Relaxed structures: Sc6Al2CO

In Sc6Al2CO, every C atom was replaced by B or N. Each began in the structure of Sc6Al2CO, and the atoms and the lattice relaxed within its symmetry.

Sc6Al2CO (Fm-3m), relaxed in WC (Quantum ESPRESSO):
{"group": "Fm-3m", "cell": {"a": 8.801}, "sites": [["Al", "8c", 0.25, 0.25, 0.25], ["C", "4a", 0, 0, 0], ["O", "4b", 0, 0, 0.5], ["Sc", "24e", 0, 0, 0.2493]]}

Sc6Al2CO (Fm-3m), relaxed in SCAN (VASP):
{"group": "Fm-3m", "cell": {"a": 8.869}, "sites": [["Al", "8c", 0.25, 0.25, 0.25], ["C", "4a", 0, 0, 0], ["O", "4b", 0, 0, 0.5], ["Sc", "24e", 0, 0, 0.2495]]}

Sc6Al2CO (Fm-3m), relaxed in TM (VASP):
{"group": "Fm-3m", "cell": {"a": 8.859}, "sites": [["Al", "8c", 0.25, 0.25, 0.25], ["C", "4a", 0, 0, 0], ["O", "4b", 0, 0, 0.5], ["Sc", "24e", 0, 0, 0.2491]]}

Sc6Al2CO (Fm-3m), relaxed in HSEsol (our DFT code):
{"group": "Fm-3m", "cell": {"a": 8.793}, "sites": [["Al", "8c", 0.25, 0.25, 0.25], ["C", "4a", 0, 0, 0], ["O", "4b", 0, 0, 0.5], ["Sc", "24e", 0, 0, 0.2492]]}

Sc6Al2BO (Fm-3m), relaxed in PBEsol (our DFT code):
{"group": "Fm-3m", "cell": {"a": 8.929}, "sites": [["Al", "8c", 0.25, 0.25, 0.25], ["B", "4a", 0, 0, 0], ["O", "4b", 0, 0, 0.5], ["Sc", "24e", 0, 0, 0.2523]]}

Sc6Al2BO (Fm-3m), relaxed in SCAN (VASP):
{"group": "Fm-3m", "cell": {"a": 9.001}, "sites": [["Al", "8c", 0.25, 0.25, 0.25], ["B", "4a", 0, 0, 0], ["O", "4b", 0, 0, 0.5], ["Sc", "24e", 0, 0, 0.252]]}

Sc6Al2NO (Fm-3m), relaxed in PBEsol (our DFT code):
{"group": "Fm-3m", "cell": {"a": 8.708}, "sites": [["Al", "8c", 0.25, 0.25, 0.25], ["N", "4a", 0, 0, 0], ["O", "4b", 0, 0, 0.5], ["Sc", "24e", 0, 0, 0.2481]]}

Sc6Al2NO (Fm-3m), relaxed in WC (Quantum ESPRESSO):
{"group": "Fm-3m", "cell": {"a": 8.709}, "sites": [["Al", "8c", 0.25, 0.25, 0.25], ["N", "4a", 0, 0, 0], ["O", "4b", 0, 0, 0.5], ["Sc", "24e", 0, 0, 0.2481]]}

Sc6Al2NO (Fm-3m), relaxed in SCAN (VASP):
{"group": "Fm-3m", "cell": {"a": 8.775}, "sites": [["Al", "8c", 0.25, 0.25, 0.25], ["N", "4a", 0, 0, 0], ["O", "4b", 0, 0, 0.5], ["Sc", "24e", 0, 0, 0.2484]]}

Sc6Al2NO (Fm-3m), relaxed in TM (VASP):
{"group": "Fm-3m", "cell": {"a": 8.776}, "sites": [["Al", "8c", 0.25, 0.25, 0.25], ["N", "4a", 0, 0, 0], ["O", "4b", 0, 0, 0.5], ["Sc", "24e", 0, 0, 0.2483]]}

Sc6Al2NO (Fm-3m), relaxed in HSE06 (our DFT code):
{"group": "Fm-3m", "cell": {"a": 8.764}, "sites": [["Al", "8c", 0.25, 0.25, 0.25], ["N", "4a", 0, 0, 0], ["O", "4b", 0, 0, 0.5], ["Sc", "24e", 0, 0, 0.2476]]}

Sc6Al2NO (Fm-3m), relaxed in HSEsol (our DFT code):
{"group": "Fm-3m", "cell": {"a": 8.696}, "sites": [["Al", "8c", 0.25, 0.25, 0.25], ["N", "4a", 0, 0, 0], ["O", "4b", 0, 0, 0.5], ["Sc", "24e", 0, 0, 0.2479]]}
